Relaxed structures: InAl3N3Sb

In InAl3N3Sb, every Al atom was replaced by B or Sc. Each began in the structure of InAl3N3Sb, and the atoms and the lattice relaxed within its symmetry.

InAl3N3Sb (P3m1), unstable to distortion according to a learned potential, relaxed in rev-vdW-DF2 (VASP):
{"group": "P3m1", "cell": {"a": 3.142, "c": 14.105}, "sites": [["Al", "1a", 0, 0, 0.9845], ["Al", "1b", "1/3", "2/3", 0.1613], ["Al", "1b", "1/3", "2/3", 0.8089], ["In", "1a", 0, 0, 0.6083], ["N", "1a", 0, 0, 0.1215], ["N", "1a", 0, 0, 0.771], ["N", "1b", "1/3", "2/3", 0.9458], ["Sb", "1b", "1/3", "2/3", 0.3587]]}

InB3N3Sb (P3m1), unstable to distortion according to a learned potential, relaxed in r2SCAN+rVV10 (VASP):
{"group": "P3m1", "cell": {"a": 2.739, "c": 12.921}, "sites": [["B", "1a", 0, 0, 0.9877], ["B", "1b", "1/3", "2/3", 0.1482], ["B", "1b", "1/3", "2/3", 0.8248], ["In", "1a", 0, 0, 0.614], ["N", "1a", 0, 0, 0.1128], ["N", "1a", 0, 0, 0.7891], ["N", "1b", "1/3", "2/3", 0.9497], ["Sb", "1b", "1/3", "2/3", 0.3338]]}

InSc3N3Sb (P3m1), unstable to distortion according to a learned potential, relaxed in r2SCAN+rVV10 (VASP):
{"group": "P3m1", "cell": {"a": 3.605, "c": 13.34}, "sites": [["In", "1a", 0, 0, 0.5746], ["N", "1a", 0, 0, 0.1303], ["N", "1a", 0, 0, 0.796], ["N", "1b", "1/3", "2/3", 0.9635], ["Sb", "1b", "1/3", "2/3", 0.384], ["Sc", "1a", 0, 0, 0.9694], ["Sc", "1b", "1/3", "2/3", 0.142], ["Sc", "1b", "1/3", "2/3", 0.8003]]}
